Relaxed structures: InGaNAs

Shear strain was applied to InGaNAs between [0001] and [1-100]. The strain is the decrease of the right angle between them, in hundredths of a radian. Indices refer to the conventional cell of the ordered crystal (R3m). Only the atoms relaxed in the strained cells.

InGaNAs (R3m), +1.5% shear strain between [0001] and [1-100], relaxed in PBE (VASP):
{"group": "Cm", "cell": {"a": 6.603, "b": 3.812, "c": 6.602, "beta": 108.61}, "sites": [["As", "2a", 0.3686, 0, 0.1134], ["Ga", "2a", 0.4839, 0.5, 0.9552], ["In", "2a", 0.0156, 0.5, 0.54], ["N", "2a", 0.3819, 0.5, 0.6414]]}

InGaNAs (R3m), +3% shear strain between [0001] and [1-100], relaxed in PBE (VASP):
{"group": "Cm", "cell": {"a": 6.603, "b": 3.812, "c": 6.571, "beta": 107.84}, "sites": [["As", "2a", 0.3659, 0, 0.1135], ["Ga", "2a", 0.4827, 0.5, 0.9552], ["In", "2a", 0.018, 0.5, 0.5399], ["N", "2a", 0.3834, 0.5, 0.6413]]}

InGaNAs (R3m), +4.5% shear strain between [0001] and [1-100], relaxed in PBE (VASP):
{"group": "Cm", "cell": {"a": 6.604, "b": 3.812, "c": 6.541, "beta": 107.07}, "sites": [["As", "2a", 0.3633, 0, 0.1138], ["Ga", "2a", 0.4815, 0.5, 0.9552], ["In", "2a", 0.0203, 0.5, 0.5398], ["N", "2a", 0.3849, 0.5, 0.6412]]}
